Computed properties of NaFe2IO6 (R3)

This crystal was derived from LiNi2IO6 (R3) by replacing Ni by Fe, then replacing Li by Na.

How was it computed?
We optimised the atoms and lattice with plane-wave HSE06 in our DFT code, keeping the symmetry. We then ran LDA+U (VASP; U = 4 eV on Fe d, U = 7 eV on Cu d) on the result. For comparison we relaxed it with r2SCAN (our DFT code).

Computing times, on virtual CPUs of a shared AMD EPYC server
Method | k-points | One run
HSE06 (our DFT code) | 3×3×3 | 1.8 min on 1 CPU
r2SCAN (our DFT code) | 6×6×6 | 1.8 min on 1 CPU
LDA+U (VASP) | 6×6×6 | not given
r2SCAN+rVV10 (our DFT code) | 6×6×6 | 1.9 min on 1 CPU
MVS (VASP) | 6×6×6 | not given
HISS (our DFT code) | 3×3×3 | 1.8 min on 1 CPU
PBEsol+DMFT (w2dynamics) | 8×8×8 | not given
One run is the wall time to compute the 10-atom cell from scratch, at fixed geometry with those k-points, plus any analysis of its bands, orbitals and charges, which differs between methods. Semilocal runs correct the energies, forces and stresses of HSE06 (our DFT code) and HISS (our DFT code) for a coarse k-mesh, and a single run's time leaves them out. DMFT's k-points and times are for primitive cells, which can have fewer atoms, and one run covers its bands and all the iterations of its loop.

Spin-orbit coupling is left out of the properties listed below, though the crystal holds I. The formation energy's elemental references include the I2 molecule. The HSE06 k-mesh is coarse, which can put its gap about 0.05 eV off. Bulk NaFe2IO6 was computed with one antiparallel order, which can lower its symmetry. At its relaxed geometry under PBEsol, the parallel order ends about 360 meV per magnetic atom higher, and no other order was tried.

Where are the atoms?
The crystal is trigonal (R3). Its primitive cell in POSCAR format:
NaFe2IO6
1.0
2.7259 1.5738 4.7175
-2.7259 1.5738 4.7175
0 -3.1476 4.7175
Na O Fe I
1 6 2 1
Direct
0.0075 0.0075 0.0075
0.1419 0.5411 0.927
0.5411 0.927 0.1419
0.927 0.1419 0.5411
0.4517 0.0879 0.6197
0.0879 0.6197 0.4517
0.6197 0.4517 0.0879
0.7987 0.7987 0.7987
0.2581 0.2581 0.2581
0.4687 0.4687 0.4687

What does the calculation predict?
Method | Band gap (eV) | Formation energy (eV/atom) | Volume per atom (Å³) | Harmonic-mean hole mass (m_e)
HSE06 | 3.33 | −1.194 | 12.14 | n/a
r2SCAN | 1.80 | −1.243 | 12.04 | 1.50
LDA+U | 1.90 | n/a | n/a | n/a

In HSE06 the gap is nearly direct. PBEsol in our DFT code disagrees on the band gap, giving 0.89 eV. Dynamical mean-field theory (PBEsol+DMFT in w2dynamics; U = 7.2 eV and J = 0.82 eV on Fe d; a static U of 3 eV on I p and 8 eV on O p) describes the paramagnet at 600 K. Such results depend on U and J, and a gap is typically 0.6 eV off. The paramagnet is an insulator, whose states are 50% Fe d just below the gap and 31% just above. It has a gap of about 3.4 eV and unscreened d moments of up to 4.7 μB.

What is known of its stability?
At 0 K, HSE06 finds no imaginary vibration at the zone centre.